Crystal record: ZrSc5C3 (Cm)

ZrSc5C3 was built from Sc2C (R-3m) by replacing 16.7% of the Sc by Zr in an ordered pattern.

We optimised the atoms and lattice with plane-wave r2SCAN, keeping the symmetry. For comparison we relaxed it with the hybrid HSE06 and PBEsol.

Computing times, on virtual CPUs of a shared AMD EPYC server
Method | k-points | One run
r2SCAN | 6×6×6 | 96 s on 1 CPU
PBEsol | 6×6×6 | 56 s on 1 CPU
r2SCAN+rVV10 | 6×6×6 | 66 s on 1 CPU
HSE06 | 6×6×6 | 1.7 min on 4 CPUs
One run is the wall time to compute the 9-atom cell from scratch, at fixed geometry with those k-points, plus any analysis of its bands, orbitals and charges, which differs between methods.

The formation energy's elemental references include diamond-cubic C. HSE06 tends to make a metal's bands too wide and its moments too large, so a GGA is often nearer to measurement. The density of states is a broadened average over interpolated bands, and can be 20% or more from the value at the Fermi level itself.

data_ZrSc5C3
_symmetry_space_group_name_H-M 'Cm'
_symmetry_Int_Tables_number 8
_cell_length_a 5.774
_cell_length_b 9.998
_cell_length_c 5.808
_cell_angle_alpha 90
_cell_angle_beta 109.39
_cell_angle_gamma 90
loop_
_atom_site_label
_atom_site_fract_x
_atom_site_fract_y
_atom_site_fract_z
C1 0.1714 0.1631 0.0033
C2 0.6614 0 0.0052
Zr1 0.4069 0 0.2209
Sc1 0.4091 0.3333 0.2267
Sc2 0.9192 0 0.7713
Sc3 0.4259 0.1682 0.7713

At 0 K, r2SCAN finds no imaginary vibration at the zone centre.

Property | Method and value
Formation energy (eV/atom) | r2SCAN gives −0.660, HSE06 gives −0.642, PBEsol gives −0.534
Volume per atom (Å³) | r2SCAN gives 17.57, HSE06 gives 17.45, PBEsol gives 17.06
Bulk modulus (GPa) | PBEsol gives 92
Density of states within 0.4 eV of E_F (states/eV per atom) | r2SCAN gives 0.63, HSE06 gives 0.39, PBEsol gives 0.77
Shear modulus (GPa) | PBEsol gives 52
Debye temperature from elasticity (K) | PBEsol gives 477

It has no band gap in r2SCAN, and the states at the Fermi level are mainly Sc d. It has none in HSE06 either.